Crystal record: AgBa3N (P63/mmc)

This crystal was modelled from LiBa3N (P63/mmc) by replacing Li by Bi, then replacing Bi by Ag.

VASP relaxed the cell in PBEsol, with PBE PAW potentials (N, Ag, Ba_sv_GW), a 520 eV cutoff, Gaussian smearing of 0.1 eV. A copy was also relaxed with the machine-learned potential PET-OMAD-S.

Computing times, on virtual CPUs of a shared server
Method | k-points | One run
PBEsol (VASP) | 5×5×5 | 4 min on 2 CPUs
HSE06 (VASP) | 3×3×3 | 6.6 min on 12 CPUs
PET-OMAD-S | n/a | under 1 s on 1 CPU
One run is the wall time to compute the 10-atom cell from scratch, at fixed geometry with those k-points, plus any analysis of its bands, orbitals and charges, which differs between methods.

A machine-learned potential finds that this structure, once disturbed, distorts and gains at least 22 meV per atom. The density of states is a broadened average over interpolated bands, and can be 20% or more from the value at the Fermi level itself. The orbitals' densities at the program's own Fermi level add up to more than the PBEsol density of states. Two such values in three are over 10% too low, and some by half.

The crystal is hexagonal (P63/mmc). Its primitive cell in POSCAR format:
AgBa3N
1.0
7.5893 0 0
-3.7947 6.5725 0
0 0 6.5101
Ag N Ba
2 2 6
Direct
0.6667 0.3333 0.75
0.3333 0.6667 0.25
0 0 0.5
0 0 0
0.315 0.1575 0.25
0.8425 0.685 0.25
0.685 0.8425 0.75
0.8425 0.1575 0.25
0.1575 0.8425 0.75
0.1575 0.315 0.75

Property | PBEsol | PET-OMAD-S
Formation energy (eV/atom) | −0.383 | −0.304
Volume per atom (Å³) | 32.47 | 33.72
Density of states within 0.4 eV of E_F (states/eV per atom) | 0.76 | n/a

It has no band gap in PBEsol.

At 0 K, local-orbital WC in the program SIESTA finds it unstable against strain.